Relaxed structures: Au4Cu2Li3

In Au4Cu2Li3, every Cu atom was replaced by Mn, Ni or Ag. Each began in the structure of Au4Cu2Li3, and the atoms and the lattice relaxed within its symmetry.

Au4Cu2Li3 (C2/m), relaxed in PBEsol:
{"group": "C2/m", "cell": {"a": 11.574, "b": 3.938, "c": 5.985, "beta": 108.4}, "sites": [["Au", "4i", 0.046, 0.5, 0.3122], ["Au", "4i", 0.2259, 0, 0.315], ["Cu", "4i", 0.1709, 0.5, 0.0091], ["Li", "2a", 0, 0, 0], ["Li", "4i", 0.1155, 0, 0.6643]]}

Au4Mn2Li3 (C2/m), spin-polarized, relaxed in HSE06:
{"group": "C2/m", "cell": {"a": 12.537, "b": 4.129, "c": 6.088, "beta": 109.84}, "sites": [["Au", "4i", 0.0517, 0.5, 0.3278], ["Au", "4i", 0.2246, 0, 0.3083], ["Li", "2a", 0, 0, 0], ["Li", "4i", 0.1132, 0, 0.6336], ["Mn", "4i", 0.1595, 0.5, 0.0015]]}

Au4Ni2Li3 (C2/m), relaxed in HSE06:
{"group": "C2/m", "cell": {"a": 11.573, "b": 3.932, "c": 6.008, "beta": 108.01}, "sites": [["Au", "4i", 0.045, 0.5, 0.3086], ["Au", "4i", 0.2272, 0, 0.3143], ["Li", "2a", 0, 0, 0], ["Li", "4i", 0.1168, 0, 0.6729], ["Ni", "4i", 0.1727, 0.5, 0.0099]]}

Au4Ag2Li3 (C2/m), relaxed in HSE06:
{"group": "C2/m", "cell": {"a": 12.115, "b": 4.007, "c": 6.443, "beta": 108.36}, "sites": [["Ag", "4i", 0.1629, 0.5, 0.0005], ["Au", "4i", 0.0522, 0.5, 0.3353], ["Au", "4i", 0.2238, 0, 0.3299], ["Li", "2a", 0, 0, 0], ["Li", "4i", 0.1162, 0, 0.6559]]}

Au4Ag2Li3 (C2/m), held on the lattice of Au4Cu2Li3, relaxed in PBEsol:
{"group": "C2/m", "cell": {"a": 11.574, "b": 3.937, "c": 5.985, "beta": 108.4}, "sites": [["Ag", "4i", 0.165, 0.5, 0.9996], ["Au", "4i", 0.0516, 0.5, 0.332], ["Au", "4i", 0.2211, 0, 0.3305], ["Li", "2a", 0, 0, 0], ["Li", "4i", 0.1136, 0, 0.6621]]}

Au4Ag2Li3 (C2/m), held on the lattice of Au4Cu2Li3, relaxed in HSE06:
{"group": "C2/m", "cell": {"a": 11.74, "b": 3.973, "c": 6.103, "beta": 108.37}, "sites": [["Ag", "4i", 0.1641, 0.5, 0.9996], ["Au", "4i", 0.0519, 0.5, 0.3334], ["Au", "4i", 0.2217, 0, 0.3304], ["Li", "2a", 0, 0, 0], ["Li", "4i", 0.1146, 0, 0.6601]]}
